Relaxed structures: Rb

In pure Rb, a fraction x of the Rb atoms was replaced by Na. Every composition used one cell of 4 atoms, and the atoms and the lattice relaxed.

Rb (Im-3m), relaxed in PBEsol (GPAW):
{"group": "Im-3m", "cell": {"a": 5.537}, "sites": [["Rb", "2a", 0, 0, 0]]}

Rb (Im-3m), relaxed in PBEsol+D3(BJ) (VASP):
{"group": "Im-3m", "cell": {"a": 5.411}, "sites": [["Rb", "2a", 0, 0, 0]]}

Rb (Im-3m), relaxed in optB88-vdW (SIESTA):
{"group": "Im-3m", "cell": {"a": 5.226}, "sites": [["Rb", "2a", 0, 0, 0]]}

Rb3Na (Fm-3m), relaxed in PBEsol (GPAW):
{"group": "Fm-3m", "cell": {"a": 10.391}, "sites": [["Na", "4a", 0, 0, 0], ["Rb", "4b", 0, 0, 0.5], ["Rb", "8c", 0.25, 0.25, 0.25]]}

RbNa (Pm-3m), relaxed in PBEsol (GPAW):
{"group": "Pm-3m", "cell": {"a": 4.893}, "sites": [["Na", "1a", 0, 0, 0], ["Rb", "1b", 0.5, 0.5, 0.5]]}

RbNa (Pm-3m), relaxed in PBEsol+D3(BJ) (VASP):
{"group": "Pm-3m", "cell": {"a": 4.749}, "sites": [["Na", "1a", 0, 0, 0], ["Rb", "1b", 0.5, 0.5, 0.5]]}

RbNa (Pm-3m), relaxed in optB88-vdW (SIESTA):
{"group": "Pm-3m", "cell": {"a": 4.807}, "sites": [["Na", "1a", 0, 0, 0], ["Rb", "1b", 0.5, 0.5, 0.5]]}

RbNa3 (Fm-3m), unstable to distortion according to a learned potential, relaxed in PBEsol (GPAW):
{"group": "Fm-3m", "cell": {"a": 9.099}, "sites": [["Na", "4b", 0, 0, 0.5], ["Na", "8c", 0.25, 0.25, 0.25], ["Rb", "4a", 0, 0, 0]]}

Na (Im-3m), relaxed in PBEsol+D3(BJ) (VASP):
{"group": "Im-3m", "cell": {"a": 4.024}, "sites": [["Na", "2a", 0, 0, 0]]}

Na (Im-3m), relaxed in optB88-vdW (SIESTA):
{"group": "Im-3m", "cell": {"a": 4.149}, "sites": [["Na", "2a", 0, 0, 0]]}
